Tetragonal EuRu4Ni5Si4 from first principles

The starting structure is that of LaNi9Si4 (I4/mcm), with La replaced by Eu, and the Ni on one of its sites replaced by Ru.

Method
VASP relaxed the atoms and the lattice in PBE+U, with PBE PAW potentials (Si, Ni_pv, Ru_pv, Eu), a 520 eV cutoff, Gaussian smearing of 0.1 eV, U = 6 eV on Eu f and 5×5×5 k-points along the computed cell's own vectors. The spins are collinear and spin–orbit coupling is left out, so no moment has an orbital part. An atom's moment is the part within a sphere round it, so the atoms' moments needn't add up to the cell's. In a test, a search of spin orders like the one below ended with antiparallel spins for three in four known antiferromagnets, and with parallel ones for seven in eight ferromagnets.

Computing times, on virtual CPUs of a shared Intel Xeon server
Method | k-points | Work | Runs | Total CPU time
PBE+U (VASP) | 5×5×5 | 1 cell of 28 atoms, relaxed | 4 | 33 h
A total includes any relaxation, mostly from another method's geometry, and further runs for band edges, spin states, other properties or references, whose cells and meshes can differ.

The PBE+U formation energy is against the pure elements, each relaxed by the same method, and has no fitted corrections. In a test on known compounds, such values lay typically 0.05 eV per atom from measured enthalpies, and over 0.18 in one case of ten. It doesn't show whether the crystal is stable against other compounds.

Structure
The crystal is tetragonal, I4/mcm (No. 140), with a = 8.189 Å, c = 11.562 Å. These and the sites are of the conventional cell, and the computed one has 28 atoms.

Element | Site | Position | Spin moment in PBE+U (μB)
Si | 16l | 0.3319, 0.1681, 0.1237 | 0.00
Ni | 16l | 0.1275, 0.3725, 0.1834 | −0.01
Ni | 4d | 0, 1/2, 0 | −0.01
Ru | 16k | 0.0634, 0.2029, 0 | −0.04
Eu | 4a | 0, 0, 1/4 | 6.67

Results
Net spin moment of the 28-atom cell: PBE+U gives 13.67 μB
Formation energy: PBE+U gives −0.371 eV/atom
Volume: PBE+U gives 13.84 Å³ per atom

In PBE+U the state given has parallel spins, and no gap or one of under 0.1 eV. Its spins started with sizes of 1.5 μB on Ni and 7 μB on Eu. The crystal was first relaxed from a start with the spin of Eu opposed to those of the 3d metals, and two other patterns of signs were then tried at that geometry. The first state is the one given. The nearest other had antiparallel spins that cancel, and lay 1 meV per atom of Eu above it. So small a difference leaves the true order open. The relaxation kept the symmetry of the atoms and their starting spins. Any distortions of under 0.02 Å were then averaged out.